Relaxed structures: ZrTiO4

The amount of P in ZrTiO4 was varied, by putting it in place of one O atom (next to 2 Zr) in cells of 24 and 12 atoms. In each cell the atoms and the lattice relaxed.

P substituting for O (next to 2 Zr) in ZrTiO4 (Pmc21), 6.25% P, spin-polarized, relaxed in PBEsol (Quantum ESPRESSO):
24
Lattice="3.8375 -0.0148 -5.6951 -3.8375 -0.0148 -5.6951 0 9.343 0.02" pbc="T T T"
Zr 0 1.318 -10.816
O 0 0.856 -8.954
O 0 6.065 -8.653
Zr 0 8.255 -8.394
O -1.939 4.298 -7.706
O 1.939 4.298 -7.706
O 0 8.743 -6.497
Ti -1.901 3.653 -6.047
Ti 1.901 3.653 -6.047
O 0 3.212 -5.875
O -1.944 1.677 -5.756
O 1.944 1.677 -5.756
Zr 0 1.072 -5.488
O -1.873 5.021 -4.848
O 1.873 5.021 -4.848
O 0 0.488 -3.635
Ti -1.937 5.693 -3.202
Ti 1.937 5.693 -3.202
O 0 6.104 -3.01
O -1.915 7.675 -2.981
O 1.915 7.675 -2.981
Zr 0 8.146 -2.578
O 0 3.348 -0.058
P 0 8.149 -0.016

P substituting for O (next to 2 Zr) in ZrTiO4 (Pmc21), 12.5% P, relaxed in PBEsol (Quantum ESPRESSO):
12
Lattice="3.74 0 0 0 0.1608 5.5965 0 -9.8636 -0.2564" pbc="T T T"
O 0 -6.371 -0.059
Zr 0 -8.511 0.146
O 1.87 -4.504 0.729
O 0 -9.06 1.983
Ti 1.87 -3.762 2.331
O 1.87 -1.727 2.325
O 0 -3.333 2.611
Zr 0 -1.154 2.718
O 1.87 -5.154 3.542
O 1.87 -7.818 5.198
Ti 1.87 -5.781 5.187
P 0 -1.04 5.327
